Relaxed structures: CaCN2

One point defect at a time was put into strained CaCN2: C vacancy; Ca vacancy. The perfect cell has 32 atoms. Its lattice was held, and the atoms relaxed.

CaCN2 (C2/m), under -0.5% of biaxial strain in the (0001) plane, relaxed in PBEsol (VASP):
{"group": "C2/m", "cell": {"a": 6.312, "b": 3.645, "c": 5.369, "beta": 113.05}, "sites": [["C", "2a", 0, 0, 0], ["Ca", "2d", 0, 0.5, 0.5], ["N", "4i", 0.0834, 0, 0.2499]]}

A neutral C vacancy in CaCN2 (C2/m), under -0.5% of biaxial strain in the (0001) plane, 32-atom cell, spin-polarized, relaxed in PBEsol (VASP):
{"group": "C2/m", "cell": {"a": 12.624, "b": 7.289, "c": 10.738, "beta": 113.05}, "sites": [["C", "2b", 0, 0.5, 0], ["C", "2c", 0, 0, 0.5], ["C", "2d", 0, 0.5, 0.5], ["C", "4e", 0.25, 0.25, 0], ["C", "4f", 0.25, 0.25, 0.5], ["Ca", "4i", 0.2454, 0, 0.2409], ["Ca", "4i", 0.2483, 0, 0.7451], ["Ca", "8j", 0.0023, 0.2476, 0.7592], ["N", "4i", 0.0214, 0, 0.0645], ["N", "4i", 0.0376, 0, 0.6251], ["N", "4i", 0.0418, 0.5, 0.6255], ["N", "4i", 0.0438, 0.5, 0.1248], ["N", "8j", 0.2063, 0.2439, 0.3749], ["N", "8j", 0.2094, 0.2468, 0.8752]]}

A neutral Ca vacancy in CaCN2 (C2/m), under -0.5% of biaxial strain in the (0001) plane, 32-atom cell, spin-polarized, relaxed in PBEsol (VASP):
{"group": "C2/m", "cell": {"a": 12.624, "b": 7.289, "c": 10.738, "beta": 113.05}, "sites": [["C", "4i", 0.24, 0, 0.2453], ["C", "4i", 0.2494, 0.5, 0.2481], ["C", "8j", 0.0027, 0.2372, 0.2452], ["Ca", "2a", 0, 0, 0], ["Ca", "2b", 0, 0.5, 0], ["Ca", "2c", 0, 0, 0.5], ["Ca", "4e", 0.25, 0.25, 0], ["Ca", "4f", 0.25, 0.25, 0.5], ["N", "4i", 0.2071, 0, 0.1199], ["N", "4i", 0.2077, 0.5, 0.1229], ["N", "4i", 0.2092, 0, 0.6275], ["N", "4i", 0.2296, 0.5, 0.6322], ["N", "8j", 0.0436, 0.2506, 0.8802], ["N", "8j", 0.0488, 0.2214, 0.3677]]}
